Relaxed structures: Au2Ag

In Au2Ag, one Ag atom in 9 was replaced by Li, Cd or Pt. All runs used one cell of 27 atoms, in which the atoms and the lattice relaxed.

Au2Ag (I4/mmm), relaxed in r2SCAN:
{"group": "I4/mmm", "cell": {"a": 2.882, "c": 12.588}, "sites": [["Ag", "2a", 0, 0, 0], ["Au", "4e", 0, 0, 0.3348]]}

Au2Ag (I4/mmm), relaxed in PBEsol:
{"group": "I4/mmm", "cell": {"a": 2.857, "c": 12.393}, "sites": [["Ag", "2a", 0, 0, 0], ["Au", "4e", 0, 0, 0.3345]]}

Au2Ag (I4/mmm), relaxed in HSE06:
{"group": "I4/mmm", "cell": {"a": 2.89, "c": 12.606}, "sites": [["Ag", "2a", 0, 0, 0], ["Au", "4e", 0, 0, 0.334]]}

Au2Ag (I4/mmm), relaxed in HISS:
{"group": "I4/mmm", "cell": {"a": 2.886, "c": 12.621}, "sites": [["Ag", "2a", 0, 0, 0], ["Au", "4e", 0, 0, 0.3339]]}

Li substituting for Ag in Au2Ag (I4/mmm), 1 in 9, relaxed in r2SCAN:
{"group": "I4/mmm", "cell": {"a": 8.614, "c": 12.591}, "sites": [["Ag", "8h", 0.1666, 0.1666, 0.5], ["Ag", "8i", 0, 0.3315, 0], ["Au", "4e", 0, 0, 0.3342], ["Au", "16m", 0.165, 0.165, 0.1626], ["Au", "16n", 0, 0.3331, 0.3343], ["Li", "2a", 0, 0, 0]]}

Li substituting for Ag in Au2Ag (I4/mmm), 1 in 9, relaxed in PBEsol:
{"group": "I4/mmm", "cell": {"a": 8.551, "c": 12.363}, "sites": [["Ag", "8h", 0.1667, 0.1667, 0.5], ["Ag", "8i", 0, 0.3312, 0], ["Au", "4e", 0, 0, 0.3339], ["Au", "16m", 0.1652, 0.1652, 0.1635], ["Au", "16n", 0, 0.3333, 0.3341], ["Li", "2a", 0, 0, 0]]}

Li substituting for Ag in Au2Ag (I4/mmm), 1 in 9, relaxed in HSE06:
{"group": "I4/mmm", "cell": {"a": 8.637, "c": 12.613}, "sites": [["Ag", "8h", 0.1667, 0.1667, 0.5], ["Ag", "8i", 0, 0.3307, 0], ["Au", "4e", 0, 0, 0.3334], ["Au", "16m", 0.1652, 0.1652, 0.1639], ["Au", "16n", 0, 0.3332, 0.3338], ["Li", "2a", 0, 0, 0]]}

Li substituting for Ag in Au2Ag (I4/mmm), 1 in 9, relaxed in HISS:
{"group": "I4/mmm", "cell": {"a": 8.626, "c": 12.625}, "sites": [["Ag", "8h", 0.1667, 0.1667, 0.5], ["Ag", "8i", 0, 0.3308, 0], ["Au", "4e", 0, 0, 0.3333], ["Au", "16m", 0.1653, 0.1653, 0.1642], ["Au", "16n", 0, 0.3332, 0.3337], ["Li", "2a", 0, 0, 0]]}

Cd substituting for Ag in Au2Ag (I4/mmm), 1 in 9, relaxed in r2SCAN:
{"group": "I4/mmm", "cell": {"a": 8.62, "c": 12.729}, "sites": [["Ag", "8h", 0.1664, 0.1664, 0.5], ["Ag", "8i", 0, 0.3352, 0], ["Au", "4e", 0, 0, 0.3356], ["Au", "16m", 0.1671, 0.1671, 0.1649], ["Au", "16n", 0, 0.333, 0.3347], ["Cd", "2a", 0, 0, 0]]}

Cd substituting for Ag in Au2Ag (I4/mmm), 1 in 9, relaxed in PBEsol:
{"group": "I4/mmm", "cell": {"a": 8.533, "c": 12.571}, "sites": [["Ag", "8h", 0.1665, 0.1665, 0.5], ["Ag", "8i", 0, 0.3349, 0], ["Au", "4e", 0, 0, 0.3351], ["Au", "16m", 0.1671, 0.1671, 0.1655], ["Au", "16n", 0, 0.3331, 0.3345], ["Cd", "2a", 0, 0, 0]]}

Cd substituting for Ag in Au2Ag (I4/mmm), 1 in 9, relaxed in HSE06:
{"group": "I4/mmm", "cell": {"a": 8.64, "c": 12.763}, "sites": [["Ag", "8h", 0.1665, 0.1665, 0.5], ["Ag", "8i", 0, 0.335, 0], ["Au", "4e", 0, 0, 0.3347], ["Au", "16m", 0.167, 0.167, 0.1658], ["Au", "16n", 0, 0.333, 0.334], ["Cd", "2a", 0, 0, 0]]}

Cd substituting for Ag in Au2Ag (I4/mmm), 1 in 9, relaxed in HISS:
{"group": "I4/mmm", "cell": {"a": 8.629, "c": 12.764}, "sites": [["Ag", "8h", 0.1665, 0.1665, 0.5], ["Ag", "8i", 0, 0.335, 0], ["Au", "4e", 0, 0, 0.3346], ["Au", "16m", 0.167, 0.167, 0.1659], ["Au", "16n", 0, 0.333, 0.3338], ["Cd", "2a", 0, 0, 0]]}

Pt substituting for Ag in Au2Ag (I4/mmm), 1 in 9, relaxed in r2SCAN:
{"group": "I4/mmm", "cell": {"a": 8.687, "c": 12.379}, "sites": [["Ag", "8h", 0.1665, 0.1665, 0.5], ["Ag", "8i", 0, 0.3333, 0], ["Au", "4e", 0, 0, 0.3349], ["Au", "16m", 0.1662, 0.1662, 0.1644], ["Au", "16n", 0, 0.3329, 0.3343], ["Pt", "2a", 0, 0, 0]]}

Pt substituting for Ag in Au2Ag (I4/mmm), 1 in 9, relaxed in PBEsol:
{"group": "I4/mmm", "cell": {"a": 8.601, "c": 12.238}, "sites": [["Ag", "8h", 0.1665, 0.1665, 0.5], ["Ag", "8i", 0, 0.3333, 0], ["Au", "4e", 0, 0, 0.3346], ["Au", "16m", 0.1663, 0.1663, 0.1648], ["Au", "16n", 0, 0.333, 0.3342], ["Pt", "2a", 0, 0, 0]]}

Pt substituting for Ag in Au2Ag (I4/mmm), 1 in 9, relaxed in HSE06:
{"group": "I4/mmm", "cell": {"a": 8.704, "c": 12.405}, "sites": [["Ag", "8h", 0.1665, 0.1665, 0.5], ["Ag", "8i", 0, 0.3328, 0], ["Au", "4e", 0, 0, 0.334], ["Au", "16m", 0.166, 0.166, 0.1649], ["Au", "16n", 0, 0.3328, 0.3335], ["Pt", "2a", 0, 0, 0]]}

Pt substituting for Ag in Au2Ag (I4/mmm), 1 in 9, relaxed in HISS:
{"group": "I4/mmm", "cell": {"a": 8.694, "c": 12.404}, "sites": [["Ag", "8h", 0.1665, 0.1665, 0.5], ["Ag", "8i", 0, 0.3328, 0], ["Au", "4e", 0, 0, 0.3338], ["Au", "16m", 0.166, 0.166, 0.165], ["Au", "16n", 0, 0.3328, 0.3333], ["Pt", "2a", 0, 0, 0]]}
